Relaxed structures: SiO2

The crystal structure of SiO2 was changed from P41212 to P3221, I-42d or fluorite. The composition was held, and the atoms and the lattice relaxed within each structure's symmetry.

SiO2 (P3221), relaxed in PBEsol+D3 (SIESTA):
{"group": "P3_221", "cell": {"a": 4.769, "c": 5.321}, "sites": [["O", "6c", 0.1065, 0.706, 0.5697], ["Si", "3a", 0, 0.454, "1/3"]]}

SiO2 (Fm-3m), unstable to distortion according to a learned potential, relaxed in PBEsol (VASP):
{"group": "Fm-3m", "cell": {"a": 4.547}, "sites": [["O", "8c", 0.25, 0.25, 0.25], ["Si", "4a", 0, 0, 0]]}

SiO2 (Fm-3m), unstable to distortion according to a learned potential, relaxed in PBEsol+D3 (SIESTA):
{"group": "Fm-3m", "cell": {"a": 4.552}, "sites": [["O", "8c", 0.25, 0.25, 0.25], ["Si", "4a", 0, 0, 0]]}
